Relaxed structures: Ca4PdO6

Biaxial strain was applied to Ca4PdO6 in the (0001) plane. Positive strain is tensile. Indices refer to the conventional cell of the ordered crystal (R-3c). The atoms and the rest of the lattice relaxed, so that the only stress is the imposed one.

Ca4PdO6 (R-3c), relaxed in r2SCAN (VASP):
{"group": "R-3c", "cell": {"a": 9.299, "c": 11.223}, "sites": [["Ca", "6a", 0, 0, 0.25], ["Ca", "18e", 0, 0.3668, 0.25], ["O", "36f", 0.0329, 0.1917, 0.3958], ["Pd", "6b", 0, 0, 0]]}

Ca4PdO6 (R-3c), relaxed in LAK (VASP):
{"group": "R-3c", "cell": {"a": 9.367, "c": 11.278}, "sites": [["Ca", "6a", 0, 0, 0.25], ["Ca", "18e", 0, 0.365, 0.25], ["O", "36f", 0.0338, 0.1927, 0.3953], ["Pd", "6b", 0, 0, 0]]}

Ca4PdO6 (R-3c), -1.2% biaxial strain in the (0001) plane, relaxed in r2SCAN (VASP):
{"group": "R-3c", "cell": {"a": 9.187, "c": 11.306}, "sites": [["Ca", "6a", 0, 0, 0.25], ["Ca", "18e", 0, 0.3686, 0.75], ["O", "36f", 0.0323, 0.1922, 0.8957], ["Pd", "6b", 0, 0, 0]]}

Ca4PdO6 (R-3c), -1.2% biaxial strain in the (0001) plane, relaxed in PBE (VASP):
{"group": "R-3c", "cell": {"a": 9.273, "c": 11.37}, "sites": [["Ca", "6a", 0, 0, 0.25], ["Ca", "18e", 0, 0.3679, 0.75], ["O", "36f", 0.0336, 0.1926, 0.8956], ["Pd", "6b", 0, 0, 0]]}

Ca4PdO6 (R-3c), -1.2% biaxial strain in the (0001) plane, relaxed in LAK (VASP):
{"group": "R-3c", "cell": {"a": 9.258, "c": 11.359}, "sites": [["Ca", "6a", 0, 0, 0.25], ["Ca", "18e", 0, 0.3672, 0.75], ["O", "36f", 0.0326, 0.1928, 0.8952], ["Pd", "6b", 0, 0, 0]]}

Ca4PdO6 (R-3c), -2.4% biaxial strain in the (0001) plane, relaxed in r2SCAN (VASP):
{"group": "R-3c", "cell": {"a": 9.076, "c": 11.393}, "sites": [["Ca", "6a", 0, 0, 0.25], ["Ca", "18e", 0, 0.37, 0.75], ["O", "36f", 0.0319, 0.1928, 0.8957], ["Pd", "6b", 0, 0, 0]]}

Ca4PdO6 (R-3c), -2.4% biaxial strain in the (0001) plane, relaxed in PBE (VASP):
{"group": "R-3c", "cell": {"a": 9.16, "c": 11.46}, "sites": [["Ca", "6a", 0, 0, 0.25], ["Ca", "18e", 0, 0.3697, 0.75], ["O", "36f", 0.033, 0.193, 0.8955], ["Pd", "6b", 0, 0, 0]]}

Ca4PdO6 (R-3c), -2.4% biaxial strain in the (0001) plane, relaxed in LAK (VASP):
{"group": "R-3c", "cell": {"a": 9.145, "c": 11.443}, "sites": [["Ca", "6a", 0, 0, 0.25], ["Ca", "18e", 0, 0.3683, 0.75], ["O", "36f", 0.032, 0.1932, 0.895], ["Pd", "6b", 0, 0, 0]]}

Ca4PdO6 (R-3c), -3.6% biaxial strain in the (0001) plane, relaxed in r2SCAN (VASP):
{"group": "R-3c", "cell": {"a": 8.964, "c": 11.486}, "sites": [["Ca", "6a", 0, 0, 0.25], ["Ca", "18e", 0, 0.3711, 0.75], ["O", "36f", 0.0318, 0.1934, 0.8956], ["Pd", "6b", 0, 0, 0]]}

Ca4PdO6 (R-3c), -3.6% biaxial strain in the (0001) plane, relaxed in PBE (VASP):
{"group": "R-3c", "cell": {"a": 9.047, "c": 11.555}, "sites": [["Ca", "6a", 0, 0, 0.25], ["Ca", "18e", 0, 0.3712, 0.75], ["O", "36f", 0.0327, 0.1936, 0.8955], ["Pd", "6b", 0, 0, 0]]}

Ca4PdO6 (R-3c), -3.6% biaxial strain in the (0001) plane, relaxed in LAK (VASP):
{"group": "R-3c", "cell": {"a": 9.033, "c": 11.54}, "sites": [["Ca", "6a", 0, 0, 0.25], ["Ca", "18e", 0, 0.3696, 0.75], ["O", "36f", 0.0318, 0.1937, 0.895], ["Pd", "6b", 0, 0, 0]]}

Ca4PdO6 (R-3c), -3.6% biaxial strain in the (0001) plane, other dimensions held, relaxed in r2SCAN (VASP):
{"group": "R-3c", "cell": {"a": 8.964, "c": 11.223}, "sites": [["Ca", "6a", 0, 0, 0.25], ["Ca", "18e", 0, 0.3703, 0.75], ["O", "36f", 0.0317, 0.194, 0.8951], ["Pd", "6b", 0, 0, 0]]}

Ca4PdO6 (R-3c), -3.6% biaxial strain in the (0001) plane, other dimensions held, relaxed in PBE (VASP):
{"group": "R-3c", "cell": {"a": 9.047, "c": 11.285}, "sites": [["Ca", "6a", 0, 0, 0.25], ["Ca", "18e", 0, 0.37, 0.75], ["O", "36f", 0.0327, 0.1943, 0.895], ["Pd", "6b", 0, 0, 0]]}

Ca4PdO6 (R-3c), -3.6% biaxial strain in the (0001) plane, other dimensions held, relaxed in LAK (VASP):
{"group": "R-3c", "cell": {"a": 9.033, "c": 11.273}, "sites": [["Ca", "6a", 0, 0, 0.25], ["Ca", "18e", 0, 0.3702, 0.75], ["O", "36f", 0.0321, 0.1945, 0.8946], ["Pd", "6b", 0, 0, 0]]}
